Relaxed structures: Pb3Hg2Se2Te3

In Pb3Hg2Se2Te3, every Hg atom was replaced by Mg, Zn or Cd. Each began in the structure of Pb3Hg2Se2Te3, and the atoms and the lattice relaxed within its symmetry.

Pb3Hg2Se2Te3 (Immm), unstable to distortion according to a learned potential, relaxed in PBEsol (VASP):
{"group": "Immm", "cell": {"a": 4.271, "b": 6.358, "c": 21.475}, "sites": [["Hg", "4j", 0, 0.5, 0.2924], ["Pb", "2b", 0, 0.5, 0.5], ["Pb", "4j", 0, 0.5, 0.1107], ["Se", "4i", 0, 0, 0.2909], ["Te", "2c", 0, 0, 0.5], ["Te", "4i", 0, 0, 0.11]]}

Pb3Mg2Se2Te3 (Immm), unstable to distortion according to a learned potential, relaxed in PBEsol (VASP):
{"group": "Immm", "cell": {"a": 4.212, "b": 6.272, "c": 21.64}, "sites": [["Mg", "4j", 0, 0.5, 0.2895], ["Pb", "2b", 0, 0.5, 0.5], ["Pb", "4j", 0, 0.5, 0.1101], ["Se", "4i", 0, 0, 0.2879], ["Te", "2c", 0, 0, 0.5], ["Te", "4i", 0, 0, 0.1132]]}

Pb3Zn2Se2Te3 (Immm), unstable to distortion according to a learned potential, relaxed in PBEsol (VASP):
{"group": "Immm", "cell": {"a": 4.08, "b": 6.307, "c": 21.351}, "sites": [["Pb", "2b", 0, 0.5, 0.5], ["Pb", "4j", 0, 0.5, 0.1131], ["Se", "4i", 0, 0, 0.2834], ["Te", "2c", 0, 0, 0.5], ["Te", "4i", 0, 0, 0.1174], ["Zn", "4j", 0, 0.5, 0.2895]]}

Pb3Cd2Se2Te3 (Immm), unstable to distortion according to a learned potential, relaxed in PBEsol (VASP):
{"group": "Immm", "cell": {"a": 4.269, "b": 6.308, "c": 21.571}, "sites": [["Cd", "4j", 0, 0.5, 0.2915], ["Pb", "2b", 0, 0.5, 0.5], ["Pb", "4j", 0, 0.5, 0.1099], ["Se", "4i", 0, 0, 0.2899], ["Te", "2c", 0, 0, 0.5], ["Te", "4i", 0, 0, 0.1115]]}
